Crystal record: Ca4Mn6O13 (Fmm2)

The starting structure is that of Ca4Al6O13 (I-43m), with Al replaced by Mn.

Method
VASP relaxed the atoms and the lattice in PBE+U, with PBE PAW potentials (O, Ca_pv, Mn_pv), a 520 eV cutoff, Gaussian smearing of 0.05 eV, U = 3.9 eV on Mn d and 4×4×4 k-points along the computed cell's own vectors. r2SCAN was run once at that geometry, with no U, from the same starting spins. The spins are collinear and spin–orbit coupling is left out, so no moment has an orbital part. An atom's moment is the part within a sphere round it, so the atoms' moments needn't add up to the cell's. In a test, such moments on V to Ni lay typically 0.2 to 0.4 μB from measured ordered moments. In a test, a search of spin orders like the one below ended with antiparallel spins for three in four known antiferromagnets, and with parallel ones for seven in eight ferromagnets.

Computing times, on virtual CPUs of a shared Intel Xeon server
Method | k-points | Work | Runs | Total CPU time
PBE+U (VASP) | 4×4×4 | 1 cell of 23 atoms, relaxed | 16 | 17 h
r2SCAN (VASP) | 4×4×4 | 1 cell of 23 atoms, fixed geometry | 1 | 1.8 h
A total includes any relaxation, mostly from another method's geometry, and further runs for band edges, spin states, other properties or references, whose cells and meshes can differ.

A machine-learned potential finds that the relaxed structure, once disturbed, distorts and gains about 64 meV per atom or more. The relaxed crystal lies within 0.1 Å of the higher symmetry I-43m. In a test of crystals so near a higher symmetry, about one in twenty had stopped over 1 meV per atom short of its minimum. The PBE+U formation energy is against the pure elements, each relaxed by the same method but with no U on Mn. It includes the fitted corrections of Wang et al. (2021) that the Materials Project uses: −0.687 eV for each O and −1.668 eV for each Mn. In a test on known compounds, such values lay typically 0.05 eV per atom from measured enthalpies, and over 0.18 in one case of ten. It doesn't show whether the crystal is stable against other compounds.

Structure
The crystal is orthorhombic (Fmm2). Its 23-atom cell in POSCAR format:
Ca4Mn6O13
1.0
-4.3909 4.3909 4.3822
4.3909 -4.3909 4.3822
4.39 4.39 -4.3822
O Ca Mn
13 4 6
Direct
0.0006 0.0006 0
0.6489 0.4055 0.6485
0.5932 0.2424 0.2422
0.2431 0.2431 0.5936
0.7564 0.3524 0
0.0002 0.351 0.7578
0.0004 0.757 0.3515
0.4055 0.6489 0.6485
0.6494 0.6494 0.4064
0.3524 0.7564 0
0.2424 0.5932 0.2422
0.351 0.0002 0.7578
0.757 0.0004 0.3515
0.0007 0.6717 0
0.6717 0.0007 0
0.9998 0.9998 0.6731
0.3268 0.3268 0.3269
0.7496 0.2496 0.5
0.7497 0.5009 0.2499
0.251 0.4998 0.7501
0.5009 0.7497 0.2499
0.4998 0.251 0.7501
0.2496 0.7496 0.5

Spin moments in μB, in the same order of atoms:
PBE+U: 0.00 0.00 0.01 0.00 0.00 0.01 0.00 0.00 0.00 0.00 −0.01 −0.01 0.00 0.00 0.00 0.00 0.00 3.69 3.67 3.67 −3.67 −3.67 −3.69
r2SCAN: 0.00 0.00 0.07 0.00 0.00 0.07 0.00 0.00 0.00 0.00 −0.07 −0.07 0.00 0.00 0.00 0.00 0.00 3.49 3.46 3.46 −3.46 −3.46 −3.49

Results
Net spin moment of the 23-atom cell: PBE+U gives 0.00 μB, r2SCAN gives 0.00 μB
Formation energy: PBE+U gives −2.286 eV/atom
Volume: PBE+U gives 14.69 Å³ per atom

In PBE+U the state given has antiparallel spins that cancel, and a gap at the computed k-points. Its spins started with sizes of 5 μB on Mn. The crystal was first relaxed from a start with parallel spins, and two other patterns of signs were then tried at that geometry. The lower lay 8 meV per atom of Mn below the first state, so it was relaxed in its turn and is the one given. The first had parallel spins, with a net moment of 24.00 μB for this cell. So small a difference leaves the true order open. The relaxation kept the symmetry of the atoms and their starting spins. Any distortions of under 0.02 Å were then averaged out. The crystal started in the space group I-43m and ended in Fmm2. That change may belong to this one state at 0 K, and need not be seen in a sample.